Computed properties of TiRu2Ag (Fm-3m)

The starting structure is that of TiRu2Al (Fm-3m), with Al replaced by Ag.

We optimised the atoms and lattice with plane-wave PBE in VASP, keeping the symmetry. For comparison we relaxed it with the machine-learned potential SevenNet-l3i5.

Computing times, on virtual CPUs of a shared server
Method | k-points | One run
PBE (VASP) | 10×10×10 | not given
rSCAN (Quantum ESPRESSO) | 10×10×10 | 16 min on 2 CPUs
SevenNet-l3i5 | n/a | under 1 s on 1 CPU
One run is the wall time to compute the 4-atom cell from scratch, at fixed geometry with those k-points, plus any analysis of its bands, orbitals and charges, which differs between methods.

A machine-learned potential finds that this structure, once disturbed, distorts and gains at least 61 meV per atom. The density of states is a broadened average over interpolated bands, and can be 20% or more from the value at the Fermi level itself. The Fermi velocity is from interpolated bands, which at times puts it 10 to 20% too low.

{"space_group": "Fm-3m (No. 225)", "abc_angstrom": [6.234, 6.234, 6.234], "angles": [90, 90, 90], "sites": [["Ti", "4b", 0, 0, 0.5], ["Ru", "8c", 0.25, 0.25, 0.25], ["Ag", "4a", 0, 0, 0]]}

Property | PBE | SevenNet-l3i5
Formation energy (eV/atom) | 0.123 | 0.062
Volume per atom (Å³) | 15.14 | 15.39
Density of states at E_F (states/eV per atom) | 1.03 | n/a
Mean Fermi velocity (10⁵ m/s) | 3.1 | n/a

It has no band gap in PBE, and the states at the Fermi level are mainly Ru d.

At 0 K, SevenNet-l3i5 finds it unstable against strain. In PBE it is unstable against its elements.